Crystal record: W2NbMoGe2Si6 (Pm)

W2NbMoGe2Si6 was derived from WMoGeSi3 (Pm; itself made from WMoSi4 by substitution) by replacing 50% of the Mo by Nb in an ordered pattern.

We optimised the atoms and lattice with plane-wave PBEsol in GPAW, keeping the symmetry. For comparison we relaxed it with the machine-learned potential PET-MAD-S 1.6.

Computing times, on virtual CPUs of a shared server
Method | k-points | One run
PBEsol (GPAW) | 5×10×4 | 2.7 min on 6 CPUs
r2SCAN+rVV10 (VASP) | 5×10×4 | not given
PET-MAD-S 1.6 | n/a | under 1 s on 1 CPU
One run is the wall time to compute the 12-atom cell from scratch, at fixed geometry with those k-points, plus any analysis of its bands, orbitals and charges, which differs between methods.

The density of states is a broadened average over interpolated bands, and can be 20% or more from the value at the Fermi level itself.

Property | PBEsol | PET-MAD-S 1.6
Formation energy (eV/atom) | −0.418 | −0.275
Volume per atom (Å³) | 14.01 | 14.00
Bulk modulus (GPa) | n/a | 178
Density of states within 0.4 eV of E_F (states/eV per atom) | 0.24 | n/a

It has no band gap in PBEsol, and the states at the Fermi level are mainly W d, Nb d and Mo d.

At 0 K, PET-MAD-S 1.6 finds no imaginary vibration in a supercell of 24 atoms.

data_W2NbMoGe2Si6
_symmetry_space_group_name_H-M 'Pm'
_symmetry_Int_Tables_number 6
_cell_length_a 6.49
_cell_length_b 3.236
_cell_length_c 8.006
_cell_angle_alpha 90
_cell_angle_beta 90.01
_cell_angle_gamma 90
loop_
_atom_site_label
_atom_site_fract_x
_atom_site_fract_y
_atom_site_fract_z
Si1 0.0002 0 0.666
Si2 0.9951 0 0.3406
Si3 0.2535 0.5 0.8304
Si4 0.7512 0.5 0.1621
Si5 0.5 0 0.6679
Si6 0.7462 0.5 0.8316
Ge1 0.2482 0.5 0.1645
Ge2 0.5042 0 0.3359
Nb1 0.9977 0 0.9977
Mo1 0.5032 0 0.995
W1 0.2486 0.5 0.505
W2 0.7518 0.5 0.5034